Relaxed structures: Mg4RhPd2Ag

One point defect at a time was put into Mg4RhPd2Ag: Pd vacancy; Ag-on-Pd antisite; Mg-on-Ag antisite. The perfect cell has 32 atoms. Its lattice was held, and the atoms relaxed.

A neutral Pd vacancy in Mg4RhPd2Ag (R-3m), 32-atom cell, relaxed in r2SCAN (VASP):
{"group": "R3m", "cell": {"a": 8.955, "c": 21.954}, "sites": [["Ag", "3a", 0, 0, 0.5002], ["Ag", "9b", 0.0058, 0.5029, 0.4982], ["Mg", "3a", 0, 0, 0.12], ["Mg", "3a", 0, 0, 0.3669], ["Mg", "3a", 0, 0, 0.6286], ["Mg", "3a", 0, 0, 0.8796], ["Mg", "9b", 0.002, 0.501, 0.1211], ["Mg", "9b", 0.0076, 0.5038, 0.8803], ["Mg", "9b", 0.1672, 0.3343, 0.7043], ["Mg", "9b", 0.1672, 0.3345, 0.9623], ["Pd", "3a", 0, 0, 0.7522], ["Pd", "9b", 0.0005, 0.5003, 0.2485], ["Pd", "9b", 0.0006, 0.5003, 0.7523], ["Rh", "3a", 0, 0, 0.9995], ["Rh", "9b", 0.1685, 0.3369, 0.3344]]}

A neutral Pd vacancy in Mg4RhPd2Ag (R-3m), 32-atom cell, relaxed in PBEsol (VASP):
{"group": "R3m", "cell": {"a": 8.928, "c": 21.889}, "sites": [["Ag", "3a", 0, 0, 0.5004], ["Ag", "9b", 0.0066, 0.5033, 0.498], ["Mg", "3a", 0, 0, 0.1207], ["Mg", "3a", 0, 0, 0.3671], ["Mg", "3a", 0, 0, 0.6283], ["Mg", "3a", 0, 0, 0.8794], ["Mg", "9b", 0.0024, 0.5012, 0.1214], ["Mg", "9b", 0.0086, 0.5043, 0.8801], ["Mg", "9b", 0.1673, 0.3345, 0.7045], ["Mg", "9b", 0.1675, 0.3351, 0.9619], ["Pd", "3a", 0, 0, 0.752], ["Pd", "9b", 0.0005, 0.5003, 0.752], ["Pd", "9b", 0.0007, 0.5004, 0.2487], ["Rh", "3a", 0, 0, 0.9996], ["Rh", "9b", 0.1688, 0.3376, 0.3345]]}

A neutral Ag-on-Pd antisite in Mg4RhPd2Ag (R-3m), 32-atom cell, relaxed in r2SCAN (VASP):
{"group": "R3m", "cell": {"a": 8.955, "c": 21.954}, "sites": [["Ag", "3a", 0, 0, 0.251], ["Ag", "3a", 0, 0, 0.5001], ["Ag", "9b", 0.0003, 0.5001, 0.4997], ["Mg", "3a", 0, 0, 0.1194], ["Mg", "3a", 0, 0, 0.374], ["Mg", "3a", 0, 0, 0.6292], ["Mg", "3a", 0, 0, 0.8788], ["Mg", "9b", 0.0011, 0.5006, 0.3711], ["Mg", "9b", 0.0055, 0.5027, 0.6294], ["Mg", "9b", 0.167, 0.3339, 0.4539], ["Mg", "9b", 0.1691, 0.3383, 0.2116], ["Pd", "3a", 0, 0, 0.7515], ["Pd", "9b", 0.0004, 0.5002, 0.7516], ["Pd", "9b", 0.1668, 0.3337, 0.5819], ["Rh", "3a", 0, 0, 0], ["Rh", "9b", 0.0022, 0.5011, 0.9994]]}

A neutral Ag-on-Pd antisite in Mg4RhPd2Ag (R-3m), 32-atom cell, relaxed in PBEsol (VASP):
{"group": "R3m", "cell": {"a": 8.928, "c": 21.889}, "sites": [["Ag", "3a", 0, 0, 0.2514], ["Ag", "3a", 0, 0, 0.5003], ["Ag", "9b", 0.0006, 0.5003, 0.4996], ["Mg", "3a", 0, 0, 0.12], ["Mg", "3a", 0, 0, 0.3744], ["Mg", "3a", 0, 0, 0.6289], ["Mg", "3a", 0, 0, 0.8786], ["Mg", "9b", 0.0011, 0.5006, 0.3714], ["Mg", "9b", 0.0054, 0.5027, 0.629], ["Mg", "9b", 0.1669, 0.3337, 0.4542], ["Mg", "9b", 0.1688, 0.3376, 0.2113], ["Pd", "3a", 0, 0, 0.7513], ["Pd", "9b", 0.0006, 0.5003, 0.7513], ["Pd", "9b", 0.1667, 0.3335, 0.582], ["Rh", "3a", 0, 0, 0.0001], ["Rh", "9b", 0.0023, 0.5011, 0.9994]]}

A neutral Mg-on-Ag antisite in Mg4RhPd2Ag (R-3m), 32-atom cell, relaxed in r2SCAN (VASP):
{"group": "R-3m", "cell": {"a": 8.955, "c": 21.954}, "sites": [["Ag", "9d", 0, 0.5, 0.5], ["Mg", "3b", 0, 0, 0.5], ["Mg", "6c", 0, 0, 0.1202], ["Mg", "6c", 0, 0, 0.3689], ["Mg", "18h", 0.0019, 0.501, 0.6292], ["Mg", "18h", 0.0077, 0.5039, 0.88], ["Pd", "6c", 0, 0, 0.2487], ["Pd", "18h", 0.005, 0.5025, 0.2473], ["Rh", "3a", 0, 0, 0], ["Rh", "9e", 0, 0.5, 0]]}

A neutral Mg-on-Ag antisite in Mg4RhPd2Ag (R-3m), 32-atom cell, relaxed in PBEsol (VASP):
{"group": "R-3m", "cell": {"a": 8.928, "c": 21.889}, "sites": [["Ag", "9e", 0, 0.5, 0], ["Mg", "3a", 0, 0, 0], ["Mg", "6c", 0, 0, 0.131], ["Mg", "6c", 0, 0, 0.3794], ["Mg", "18h", 0.0019, 0.501, 0.1288], ["Mg", "18h", 0.0079, 0.504, 0.3797], ["Pd", "6c", 0, 0, 0.251], ["Pd", "18h", 0.0046, 0.5023, 0.7476], ["Rh", "3b", 0, 0, 0.5], ["Rh", "9d", 0, 0.5, 0.5]]}
